Relaxed structures: PtAuPb2

The crystal structure of PtAuPb2 was changed from P-3m1 to R-3m or Pmma. The composition was held, and the atoms and the lattice relaxed within each structure's symmetry.

PtAuPb2 (P-3m1), relaxed in SCAN+rVV10 (VASP):
{"group": "P-3m1", "cell": {"a": 4.446, "c": 5.406}, "sites": [["Au", "1b", 0, 0, 0.5], ["Pb", "2d", "1/3", "2/3", 0.2293], ["Pt", "1a", 0, 0, 0]]}

PtAuPb2 (R-3m), unstable to distortion according to a learned potential, relaxed in PBEsol (VASP):
{"group": "R-3m", "cell": {"a": 3.963, "c": 20.797}, "sites": [["Au", "3b", 0, 0, 0.5], ["Pb", "6c", 0, 0, 0.2553], ["Pt", "3a", 0, 0, 0]]}

PtAuPb2 (R-3m), unstable to distortion according to a learned potential, relaxed in SCAN+rVV10 (VASP):
{"group": "R-3m", "cell": {"a": 3.993, "c": 20.334}, "sites": [["Au", "3b", 0, 0, 0.5], ["Pb", "6c", 0, 0, 0.2559], ["Pt", "3a", 0, 0, 0]]}

PtAuPb2 (Pmma), relaxed in PBEsol (VASP) (doubtful: it relaxed to a cell whose proportions differ from the given one's by over 8%):
{"group": "Pmma", "cell": {"a": 5.711, "b": 4.267, "c": 7.439}, "sites": [["Au", "2b", 0, 0.5, 0], ["Pb", "2e", 0.25, 0, 0.2431], ["Pb", "2f", 0.25, 0.5, 0.606], ["Pt", "2e", 0.25, 0, 0.8469]]}

PtAuPb2 (Pmma), relaxed in SCAN+rVV10 (VASP):
{"group": "Pmma", "cell": {"a": 5.696, "b": 3.996, "c": 7.975}, "sites": [["Au", "2b", 0, 0.5, 0], ["Pb", "2e", 0.25, 0, 0.228], ["Pb", "2f", 0.25, 0.5, 0.5942], ["Pt", "2e", 0.25, 0, 0.8279]]}
